Relaxed structures: Au2GaTe3

In Au2GaTe3, every Te atom was replaced by S or Se. Each began in the structure of Au2GaTe3, and the atoms and the lattice relaxed within its symmetry.

Au2GaTe3 (Cc), relaxed in PBEsol (VASP):
{"group": "Cc", "cell": {"a": 7.566, "b": 13.139, "c": 7.513, "beta": 109.39}, "sites": [["Au", "4a", 0.4897, 0.2443, 0.9967], ["Au", "4a", 0.498, 0.4174, 0.4995], ["Ga", "4a", 0.4815, 0.0844, 0.4857], ["Te", "4a", 0.1127, 0.0866, 0.3749], ["Te", "4a", 0.1144, 0.2506, 0.8731], ["Te", "4a", 0.117, 0.4201, 0.3642]]}

Au2GaTe3 (Cc), relaxed in N12 (VASP):
{"group": "Cc", "cell": {"a": 7.595, "b": 13.211, "c": 7.542, "beta": 109.23}, "sites": [["Au", "4a", 0.4901, 0.2447, 0.9978], ["Au", "4a", 0.4989, 0.4169, 0.4997], ["Ga", "4a", 0.4811, 0.0835, 0.4851], ["Te", "4a", 0.1137, 0.2523, 0.8744], ["Te", "4a", 0.1146, 0.0861, 0.3753], ["Te", "4a", 0.115, 0.4205, 0.3619]]}

Au2GaS3 (Cc), unstable to distortion according to a learned potential, relaxed in N12 (VASP):
{"group": "Cc", "cell": {"a": 7.392, "b": 11.794, "c": 6.48, "beta": 111.22}, "sites": [["Au", "4a", 0.1185, 0.3009, 0.5917], ["Au", "4a", 0.41, 0.429, 0.4794], ["Ga", "4a", 0.008, 0.4186, 0.9924], ["S", "4a", 0.3373, 0.3954, 0.0902], ["S", "4a", 0.3822, 0.0726, 0.1148], ["S", "4a", 0.4305, 0.243, 0.6373]]}

Au2GaS3 (Cc), unstable to distortion according to a learned potential, relaxed in r2SCAN (VASP):
{"group": "Cc", "cell": {"a": 7.444, "b": 11.825, "c": 6.484, "beta": 112.13}, "sites": [["Au", "4a", 0.1206, 0.3023, 0.5927], ["Au", "4a", 0.4131, 0.4339, 0.4819], ["Ga", "4a", 0.0051, 0.4171, 0.992], ["S", "4a", 0.3359, 0.391, 0.0897], ["S", "4a", 0.3775, 0.073, 0.1087], ["S", "4a", 0.4344, 0.2458, 0.641]]}

Au2GaSe3 (Cc), relaxed in N12 (VASP):
{"group": "Cc", "cell": {"a": 7.098, "b": 12.487, "c": 7.053, "beta": 108.37}, "sites": [["Au", "4a", 0.0215, 0.0834, 0.0038], ["Au", "4a", 0.4847, 0.2366, 0.9957], ["Ga", "4a", 0.4751, 0.081, 0.4869], ["Se", "4a", 0.1052, 0.2588, 0.8746], ["Se", "4a", 0.1107, 0.4271, 0.3536], ["Se", "4a", 0.1162, 0.0897, 0.3796]]}

Au2GaSe3 (Cc), relaxed in r2SCAN (VASP):
{"group": "Cc", "cell": {"a": 7.098, "b": 12.553, "c": 7.041, "beta": 107.61}, "sites": [["Au", "4a", 0.0414, 0.082, 0.008], ["Au", "4a", 0.4814, 0.229, 0.9966], ["Ga", "4a", 0.4686, 0.0809, 0.4849], ["Se", "4a", 0.1023, 0.2594, 0.8745], ["Se", "4a", 0.1086, 0.4303, 0.3487], ["Se", "4a", 0.1111, 0.0934, 0.3815]]}

Au2GaSe3 (Cc), held on the lattice of Au2GaTe3, relaxed in PBEsol (VASP):
{"group": "Cc", "cell": {"a": 7.566, "b": 13.139, "c": 7.513, "beta": 109.38}, "sites": [["Au", "4a", 0.0899, 0.0787, 0.0036], ["Au", "4a", 0.4585, 0.2053, 0.0257], ["Ga", "4a", 0.4625, 0.078, 0.4832], ["Se", "4a", 0.0824, 0.4272, 0.3472], ["Se", "4a", 0.1006, 0.261, 0.8782], ["Se", "4a", 0.1194, 0.0873, 0.3563]]}

Au2GaSe3 (Cc), held on the lattice of Au2GaTe3, relaxed in N12 (VASP):
{"group": "Cc", "cell": {"a": 7.596, "b": 13.209, "c": 7.543, "beta": 109.24}, "sites": [["Au", "4a", 0.0009, 0.3191, 0.5582], ["Au", "4a", 0.0817, 0.0867, 0.9914], ["Ga", "4a", 0.4457, 0.0777, 0.4737], ["Se", "4a", 0.0759, 0.436, 0.3354], ["Se", "4a", 0.1005, 0.2708, 0.8929], ["Se", "4a", 0.1086, 0.0778, 0.3425]]}

Au2GaSe3 (Cc), held on the lattice of Au2GaTe3, relaxed in r2SCAN (VASP):
{"group": "Cc", "cell": {"a": 7.609, "b": 13.242, "c": 7.554, "beta": 109.24}, "sites": [["Au", "4a", 0.0169, 0.3184, 0.563], ["Au", "4a", 0.0753, 0.086, 0.987], ["Ga", "4a", 0.442, 0.0795, 0.4728], ["Se", "4a", 0.0743, 0.4375, 0.334], ["Se", "4a", 0.1019, 0.2705, 0.8965], ["Se", "4a", 0.1031, 0.0792, 0.3408]]}
